Relaxed structures: PbPr2Sc2O7

Hydrostatic pressure was applied to PbPr2Sc2O7. The atoms and the lattice relaxed at each pressure.

PbPr2Sc2O7 (I4/mmm), at 2 GPa, spin-polarized, relaxed in PBEsol (VASP):
{"group": "I4/mmm", "cell": {"a": 3.99, "c": 20.449}, "sites": [["O", "2b", 0, 0, 0.5], ["O", "4e", 0, 0, 0.2902], ["O", "8g", 0, 0.5, 0.1126], ["Pb", "2a", 0, 0, 0], ["Pr", "4e", 0, 0, 0.1843], ["Sc", "4e", 0, 0, 0.4004]]}

PbPr2Sc2O7 (I4/mmm), at 4 GPa, spin-polarized, relaxed in PBEsol (VASP):
{"group": "I4/mmm", "cell": {"a": 3.971, "c": 20.382}, "sites": [["O", "2b", 0, 0, 0.5], ["O", "4e", 0, 0, 0.2903], ["O", "8g", 0, 0.5, 0.1125], ["Pb", "2a", 0, 0, 0], ["Pr", "4e", 0, 0, 0.1844], ["Sc", "4e", 0, 0, 0.4006]]}

PbPr2Sc2O7 (I4/mmm), at 6 GPa, spin-polarized, relaxed in PBEsol (VASP):
{"group": "I4/mmm", "cell": {"a": 3.954, "c": 20.319}, "sites": [["O", "2b", 0, 0, 0.5], ["O", "4e", 0, 0, 0.2905], ["O", "8g", 0, 0.5, 0.1124], ["Pb", "2a", 0, 0, 0], ["Pr", "4e", 0, 0, 0.1845], ["Sc", "4e", 0, 0, 0.4007]]}
